Relaxed structures: HfZr2Ru3

In HfZr2Ru3, every Zr atom was replaced by Sc or Ta. Each began in the structure of HfZr2Ru3, and the atoms and the lattice relaxed within its symmetry.

HfZr2Ru3 (P4/mmm), relaxed in MS1 (VASP):
{"group": "P4/mmm", "cell": {"a": 3.242, "c": 9.736}, "sites": [["Hf", "1a", 0, 0, 0], ["Ru", "1d", 0.5, 0.5, 0.5], ["Ru", "2h", 0.5, 0.5, 0.1639], ["Zr", "2g", 0, 0, 0.3324]]}

HfSc2Ru3 (P4/mmm), relaxed in MS1 (VASP):
{"group": "P4/mmm", "cell": {"a": 3.206, "c": 9.652}, "sites": [["Hf", "1a", 0, 0, 0], ["Ru", "1d", 0.5, 0.5, 0.5], ["Ru", "2h", 0.5, 0.5, 0.1611], ["Sc", "2g", 0, 0, 0.3346]]}

HfTa2Ru3 (P4/mmm), relaxed in PBEsol (our DFT code):
{"group": "P4/mmm", "cell": {"a": 3.184, "c": 9.357}, "sites": [["Hf", "1a", 0, 0, 0], ["Ru", "1d", 0.5, 0.5, 0.5], ["Ru", "2h", 0.5, 0.5, 0.1733], ["Ta", "2g", 0, 0, 0.3368]]}

HfTa2Ru3 (P4/mmm), relaxed in MS1 (VASP):
{"group": "P4/mmm", "cell": {"a": 3.192, "c": 9.355}, "sites": [["Hf", "1a", 0, 0, 0], ["Ru", "1d", 0.5, 0.5, 0.5], ["Ru", "2h", 0.5, 0.5, 0.1729], ["Ta", "2g", 0, 0, 0.3375]]}

HfTa2Ru3 (P4/mmm), held on the lattice of HfZr2Ru3, relaxed in r2SCAN (our DFT code):
{"group": "P4/mmm", "cell": {"a": 3.25, "c": 9.753}, "sites": [["Hf", "1a", 0, 0, 0], ["Ru", "1d", 0.5, 0.5, 0.5], ["Ru", "2h", 0.5, 0.5, 0.1762], ["Ta", "2g", 0, 0, 0.3371]]}

HfTa2Ru3 (P4/mmm), held on the lattice of HfZr2Ru3, relaxed in PBEsol (our DFT code):
{"group": "P4/mmm", "cell": {"a": 3.224, "c": 9.676}, "sites": [["Hf", "1a", 0, 0, 0], ["Ru", "1d", 0.5, 0.5, 0.5], ["Ru", "2h", 0.5, 0.5, 0.176], ["Ta", "2g", 0, 0, 0.3366]]}

HfTa2Ru3 (P4/mmm), held on the lattice of HfZr2Ru3, relaxed in MS1 (VASP):
{"group": "P4/mmm", "cell": {"a": 3.242, "c": 9.736}, "sites": [["Hf", "1a", 0, 0, 0], ["Ru", "1d", 0.5, 0.5, 0.5], ["Ru", "2h", 0.5, 0.5, 0.1758], ["Ta", "2g", 0, 0, 0.3373]]}
